Trigonal TaW3S7Se from first principles

The starting structure is that of WS2 (P6_3/mmc), with 1/4 of the W replaced by Ta and 1/8 of the S replaced by Se in one ordered arrangement.

VASP relaxed the cell in PBE+D3(BJ), with PBE PAW potentials (S, Se, Ta_pv, W_sv), a 500 eV cutoff, Gaussian smearing of 0.1 eV.

Computing times, on virtual CPUs of a shared server
Method | k-points | One run
PBE+D3(BJ) (VASP) | 11×11×1 | not given
r2SCAN (GPAW) | 11×11×1 | 4.3 min on 6 CPUs
One run is the wall time to compute the 12-atom cell from scratch, at fixed geometry with those k-points, plus any analysis of its bands, orbitals and charges, which differs between methods.

The density of states is a broadened average over interpolated bands, and can be 20% or more from the value at the Fermi level itself. The formation energy's elemental references include the S8 molecule.

The crystal is trigonal (P3m1). Its primitive cell in extended XYZ format, in Å:
12
Lattice="1.6022 -2.7751 0 1.6022 2.7751 0 0 0 24.337" pbc="T T T"
S 1.602 0.925 7.531
S 0 0 1.507
S 1.602 0.925 10.644
S 0 0 4.62
S 1.602 0.925 19.818
S 0 0 13.503
S 1.602 0.925 22.932
Se 0 0 16.86
Ta 1.602 0.925 15.081
W 1.602 0.925 3.064
W 0 0 9.087
W 0 0 21.375

Formation energy (eV/atom): PBE+D3(BJ) gives −0.932
Volume per atom (Å³): PBE+D3(BJ) gives 18.03
Density of states within 0.4 eV of E_F (states/eV per atom): PBE+D3(BJ) gives 0.19

It has no band gap in PBE+D3(BJ).